SrB2F8 (P-3m1)

The starting structure is a calculated one from the Alexandria database (agm005855033).

We optimised the atoms and lattice with plane-wave r2SCAN+rVV10 in VASP, keeping the symmetry. We then ran the hybrid HSE06 (VASP) and MN15-L (VASP) on the result. For comparison we relaxed it with rev-vdW-DF2 (VASP).

Computing times, on virtual CPUs of a shared Intel Xeon server
Method | k-points | One run
r2SCAN+rVV10 (VASP) | 5×5×6 | not given
rev-vdW-DF2 (VASP) | 5×5×6 | not given
r2SCAN (GPAW) | 5×5×6 | 3.7 min on 2 CPUs
MN15-L (VASP) | 5×5×6 | not given
DD-r2SCANH (VASP) | 3×3×3 | not given
HSE06 (VASP) | 3×3×3 | not given
HSE06+BSE (VASP) | 4×4×4 | not given
One run is the wall time to compute the 11-atom cell from scratch, at fixed geometry with those k-points, plus any analysis of its bands, orbitals and charges, which differs between methods. One run of DD-r2SCANH (VASP) leaves out the run for its permittivity. The time of a method with +BSE in its name includes its semilocal bands and screening, but not the run whose gap it borrows.

A machine-learned potential finds that this structure, once disturbed, distorts and gains at least 24 meV per atom. MN15-L is a nonseparable meta-GGA of the Minnesota family, fitted mostly to molecules. MN15-L typically makes a semiconductor's gap 0.5 eV too narrow.

data_SrB2F8
_symmetry_space_group_name_H-M 'P-3m1'
_symmetry_Int_Tables_number 164
_cell_length_a 5.799
_cell_length_b 5.799
_cell_length_c 4.656
_cell_angle_alpha 90
_cell_angle_beta 90
_cell_angle_gamma 120
loop_
_atom_site_label
_atom_site_fract_x
_atom_site_fract_y
_atom_site_fract_z
B1 0.3333 0.6667 0.3916
F1 0.6667 0.3333 0.3128
F2 0.2015 0.4031 0.2838
Sr1 0 0 0

Sr has 6 F at 2.42 Å; B has 4 F at 1.38 to 1.42 Å.

Property | Method and value
Band gap (eV) | r2SCAN+rVV10 gives 8.65, HSE06 gives 10.27, rev-vdW-DF2 gives 7.66, MN15-L gives 7.70
Formation energy (eV/atom) | r2SCAN+rVV10 gives −3.456, rev-vdW-DF2 gives −3.278
Volume per atom (Å³) | r2SCAN+rVV10 gives 12.33, rev-vdW-DF2 gives 12.96
Harmonic-mean electron mass (m_e) | r2SCAN+rVV10 gives 0.700

In r2SCAN+rVV10 the gap is indirect; the valence edge is mainly F p. The hybrid DD-r2SCANH in the program VASP disagrees on the band gap, giving 14.35 eV. Local-orbital LDA in the program SIESTA disagrees on the volume per atom, giving 11.40 Å³. Excitons were added by the Bethe-Salpeter equation (HSE06+BSE, in VASP), on PBEsol bands moved rigidly to the gap of HSE06. In tests, such excitons' binding energies lay up to 35% above those of published calculations. The ions are held still. In a polar crystal their screening weakens the real binding, at times severalfold if it is well under 1 eV. The equation's k-mesh and limited bands can put its refractive index 5% off, or 10% near the absorption edge. HSE06's gap is often 1 to 3 eV too narrow in a wide-gap crystal, and about 1 eV in a thin film, which puts the excitons too low by as much, and an index up to 15% too high. In HSE06+BSE, the lowest direct exciton's binding energy is 1.77 eV, the lowest bright exciton's energy is 8.86 eV and the mean refractive index at 589 nm is 1.43. The binding energy counts from the smallest direct gap, and that exciton is dark or weak.